Computed properties of CaPd2GaGe (P4/nmm)

The starting structure is a calculated one from the Open Quantum Materials Database.

Our DFT code relaxed the cell in r2SCAN, with our DFT code's soft PAW datasets, plane waves to 500 eV, Gaussian smearing of 0.1 eV. That geometry also served for the hybrid HSE06 (our DFT code). A copy was also relaxed with PBEsol (our DFT code) and the machine-learned potential PET-OMAD-S.

Computing times, on virtual CPUs of a shared AMD EPYC server
Method | k-points | One run
r2SCAN (our DFT code) | 8×8×3 | 65 s on 1 CPU
r2SCAN (VASP) | 8×8×3 | not given
PBEsol (our DFT code) | 8×8×3 | 44 s on 1 CPU
mBEEF (VASP) | 8×8×3 | not given
r2SCAN+rVV10+SOC (our DFT code) | 8×8×3 | 82 s on 2 CPUs
HSE06 (our DFT code) | 8×8×3 | 80 s on 8 CPUs
PET-OMAD-S | n/a | under 1 s on 1 CPU
One run is the wall time to compute the 10-atom cell from scratch, at fixed geometry with those k-points, plus any analysis of its bands, orbitals and charges, which differs between methods.

HSE06 tends to make a metal's bands too wide and its moments too large, so a GGA is often nearer to measurement. The density of states is a broadened average over interpolated bands, and can be 20% or more from the value at the Fermi level itself.

The crystal is tetragonal (P4/nmm). Its primitive cell in POSCAR format:
CaPd2GaGe
1.0
4.177 0 0
0 4.177 0
0 0 10.6934
Ca Ga Ge Pd
2 2 2 4
Direct
0.5 0 0.2485
0 0.5 0.7515
0 0 0.5
0.5 0.5 0.5
0.5 0 0.8694
0 0.5 0.1306
0 0 0
0.5 0.5 0
0.5 0 0.6378
0 0.5 0.3622

At 0 K, PBEsol finds no imaginary vibration at the zone centre.

Formation energy (eV/atom): r2SCAN gives −0.752, PBEsol gives −0.747, PET-OMAD-S gives −0.751
Volume per atom (Å³): r2SCAN gives 18.66, PBEsol gives 18.28, PET-OMAD-S gives 18.35
Bulk modulus (GPa): PBEsol gives 98, PET-OMAD-S gives 91
Density of states at E_F (states/eV per atom): r2SCAN gives 0.51, HSE06 gives 0.44, PBEsol gives 0.54
Highest phonon at Γ (cm⁻¹): PBEsol gives 235, PET-OMAD-S gives 234

It has no band gap in r2SCAN. It has none in HSE06 either.